Ca4IrRh2PtSi4 (Pm)

Ca4IrRh2PtSi4 was built from CaRhSi (P4/nmm) by making a 2 + 2 superlattice of Rh and Pt (100) planes (on the ordered crystal's own axes), then replacing 50% of the Pt by Ir in an ordered pattern.

Method
We optimised the atoms and lattice with plane-wave r2SCAN in VASP, keeping the symmetry. For comparison we relaxed it with PBEsol (VASP) and the machine-learned potential MACE-MPA-0.

Computing times, on virtual CPUs of a shared Intel Xeon server
Method | k-points | One run
r2SCAN (VASP) | 8×5×4 | not given
r2SCAN (GPAW) | 8×5×4 | 9.5 min on 8 CPUs
PBEsol (VASP) | 8×5×4 | not given
TPSS (VASP) | 8×5×4 | not given
TM (VASP) | 8×5×4 | not given
MACE-MPA-0 | n/a | under 1 s on 1 CPU
One run is the wall time to compute the 12-atom cell from scratch, at fixed geometry with those k-points, plus any analysis of its bands, orbitals and charges, which differs between methods.

The density of states is a broadened average over interpolated bands, and can be 20% or more from the value at the Fermi level itself.

Properties
Method | Formation energy (eV/atom) | Volume per atom (Å³) | Bulk modulus (GPa) | Density of states within 0.4 eV of E_F (states/eV per atom)
r2SCAN | −0.876 | 19.79 | n/a | 0.47
PBEsol | −0.850 | 19.30 | n/a | 0.49
MACE-MPA-0 | −0.831 | 20.08 | 79 | n/a

It has no band gap in r2SCAN.

Stability
At 0 K, MACE-MPA-0 finds no imaginary vibration in a supercell of 48 atoms.

Structure
data_Ca4IrRh2PtSi4
_symmetry_space_group_name_H-M 'Pm'
_symmetry_Int_Tables_number 6
_cell_length_a 7.136
_cell_length_b 4.078
_cell_length_c 8.161
_cell_angle_alpha 90
_cell_angle_beta 90.02
_cell_angle_gamma 90
loop_
_atom_site_label
_atom_site_fract_x
_atom_site_fract_y
_atom_site_fract_z
Si1 0.1952 0 0.2487
Si2 0.1787 0 0.7507
Si3 0.8133 0.5 0.9962
Si4 0.8124 0.5 0.5039
Ca1 0.6681 0 0.2505
Ca2 0.6691 0 0.7495
Ca3 0.3321 0.5 0.9979
Ca4 0.3308 0.5 0.5022
Ir1 0.0002 0 0.002
Rh1 0.9997 0 0.4979
Pt1 0.0011 0.5 0.2516
Rh2 0.9992 0.5 0.749